Crystal record: HgTl2SnI4 (C2/m)

The starting structure is a calculated one from the Alexandria database (agm004771099).

How was it computed?
The geometry is from r2SCAN (our DFT code, 500 eV cutoff) under symmetry constraints. Values from the hybrid HSE06 (VASP) and PBEsol (our DFT code) follow a separate relaxation.

Computing times, on virtual CPUs of a shared AMD EPYC server
Method | k-points | One run
r2SCAN (our DFT code) | 5×5×3 | 64 s on 1 CPU
PBEsol (our DFT code) | 5×5×3 | 44 s on 1 CPU
OFR2 (VASP) | 5×5×3 | not given
r2SCAN+SOC (our DFT code) | 5×5×3 | 2.3 min on 2 CPUs
RS-DDH (our DFT code) | 3×3×2 | 74 s on 1 CPU
HSE06 (VASP) | 3×3×2 | not given
One run is the wall time to compute the 8-atom cell from scratch, at fixed geometry with those k-points, plus any analysis of its bands, orbitals and charges, which differs between methods. One run of RS-DDH (our DFT code) leaves out the run for its permittivity. Semilocal runs correct the energies, forces and stresses of HSE06 (VASP) for a coarse k-mesh, and a single run's time leaves them out.

Spin-orbit coupling is left out of the properties listed below, though the crystal holds Hg, I and Tl. The formation energy's elemental references include the I2 molecule. The HSE06 k-mesh is coarse, which can put its gap about 0.05 eV off.

What does the calculation predict?
Property | Method and value
Band gap (eV) | r2SCAN gives 1.78, HSE06 gives 2.34, PBEsol gives 1.15
Formation energy (eV/atom) | r2SCAN gives −0.679, HSE06 gives −0.614, PBEsol gives −0.612
Volume per atom (Å³) | r2SCAN gives 39.85, HSE06 gives 41.63, PBEsol gives 36.76
Bulk modulus (GPa) | PBEsol gives 17
Harmonic-mean electron mass (m_e) | r2SCAN gives 0.315, PBEsol gives 0.258

In r2SCAN the gap is indirect; the valence edge is mainly I p and Sn s. BLYP in the program VASP disagrees on the volume per atom, giving 50.60 Å³.

What is known of its stability?
At 0 K, r2SCAN finds a vibration that is very soft or unstable.

Where are the atoms?
The crystal is monoclinic (C2/m). Its primitive cell in POSCAR format:
HgTl2SnI4
1.0
7.2789 -2.3561 -0.0267
7.2789 2.3561 -0.0267
-3.7787 0 9.3077
Sn I Hg Tl
1 4 1 2
Direct
0.5 0.5 0.5
0.1243 0.1243 0.4319
0.8757 0.8757 0.5681
0.3503 0.3503 0.1755
0.6497 0.6497 0.8245
0 0 0
0.3103 0.3103 0.8002
0.6897 0.6897 0.1998